Orthorhombic YSn2 from first principles

YSn2 was built from YPb2 (Cmce; itself made from LaSb2 by substitution) by replacing Pb by Sn.

How was it computed?
PBEsol: plane-wave DFT (VASP), gave the structure
SevenNet-0: machine-learned potential, relaxed for itself

Computing times, on virtual CPUs of a shared server
Method | k-points | One run
PBEsol (VASP) | 7×7×2 | 3.1 min on 4 CPUs
SevenNet-0 | n/a | under 1 s on 1 CPU
One run is the wall time to compute the 12-atom cell from scratch, at fixed geometry with those k-points, plus any analysis of its bands, orbitals and charges, which differs between methods.

A machine-learned potential finds that this structure, once disturbed, distorts and gains at least 144 meV per atom. The density of states is a broadened average over interpolated bands, and can be 20% or more from the value at the Fermi level itself.

Where are the atoms?
data_YSn2
_symmetry_space_group_name_H-M 'Cmce'
_symmetry_Int_Tables_number 64
_cell_length_a 6.15
_cell_length_b 6.205
_cell_length_c 16.261
_cell_angle_alpha 90
_cell_angle_beta 90
_cell_angle_gamma 90
loop_
_atom_site_label
_atom_site_fract_x
_atom_site_fract_y
_atom_site_fract_z
Y1 0 0.1387 0.4004
Sn1 0 0.1416 0.0763
Sn2 0.25 0.3757 0.25

What is known of its stability?
At 0 K, SevenNet-0 finds it unstable, with imaginary vibration at the zone centre (down to 48i cm⁻¹).

What does the calculation predict?
Formation energy (eV/atom): PBEsol gives −0.552, SevenNet-0 gives −0.549
Volume per atom (Å³): PBEsol gives 25.86, SevenNet-0 gives 27.36
Density of states within 0.4 eV of E_F (states/eV per atom): PBEsol gives 0.63

It has no band gap in PBEsol, and the states at the Fermi level are mainly Sn p and Y d.